CdPb2Zn2Se5 (R3m)

CdPb2Zn2Se5 was built from CdHg2Zn2Se5 (R3m; itself made from ZnSe by substitution) by replacing Hg by Pb.

Method
Structure relaxed by r2SCAN in our DFT code. Relaxed separately: the hybrid HSE06 (our DFT code) and PBEsol (our DFT code).

Computing times, on virtual CPUs of a shared AMD EPYC server
Method | k-points | One run
r2SCAN (our DFT code) | 7×7×7 | 3.6 min on 1 CPU
PBEsol (our DFT code) | 7×7×7 | 2.5 min on 1 CPU
r2SCAN+SOC (our DFT code) | 7×7×7 | 2.7 min on 4 CPUs
TASK (VASP) | 7×7×7 | not given
HISS+SOC (our DFT code) | 4×4×4 | 3.4 min on 16 CPUs
HSE06 (our DFT code) | 7×7×7 | 1.7 min on 16 CPUs
One run is the wall time to compute the 10-atom cell from scratch, at fixed geometry with those k-points, plus any analysis of its bands, orbitals and charges, which differs between methods.

A machine-learned potential finds that this structure, once disturbed, distorts and gains at least 64 meV per atom. Spin-orbit coupling is left out of the properties listed below, though the crystal holds Pb.

Structure
The crystal is trigonal (R3m). Its primitive cell in extended XYZ format, in Å:
10
Lattice="-2.0814 3.605 0 -2.0814 -3.605 0 2.0814 -1.2017 19.771" pbc="T T T"
Zn 0 0 11.482
Zn -2.081 -1.202 8.325
Se 0 -2.403 18.839
Se 0 0 14.031
Se -2.081 -1.202 10.862
Se -2.081 1.202 7.634
Se 0 0 2.791
Cd 0 0 0.057
Pb 0 -2.403 15.567
Pb -2.081 1.202 4.324

Stability
At 0 K, r2SCAN finds a vibration that is very soft or unstable.

Properties
Property | Method and value
Band gap (eV) | r2SCAN gives 1.08, HSE06 gives 1.49, PBEsol gives 0.74
Formation energy (eV/atom) | r2SCAN gives −0.616, HSE06 gives −0.606, PBEsol gives −0.440
Volume per atom (Å³) | r2SCAN gives 29.67, HSE06 gives 30.07, PBEsol gives 28.94
Harmonic-mean electron mass (m_e) | r2SCAN gives 0.643, HSE06 gives 0.620
Harmonic-mean hole mass (m_e) | r2SCAN gives 0.59, HSE06 gives 0.57
Highest TO phonon at Γ (cm⁻¹) | r2SCAN gives 205, PBEsol gives 205

In r2SCAN the gap is indirect; the valence edge is mainly Se p; the conduction edge is mainly Pb p and Se p. TASK in the program VASP disagrees on the band gap, giving 1.88 eV.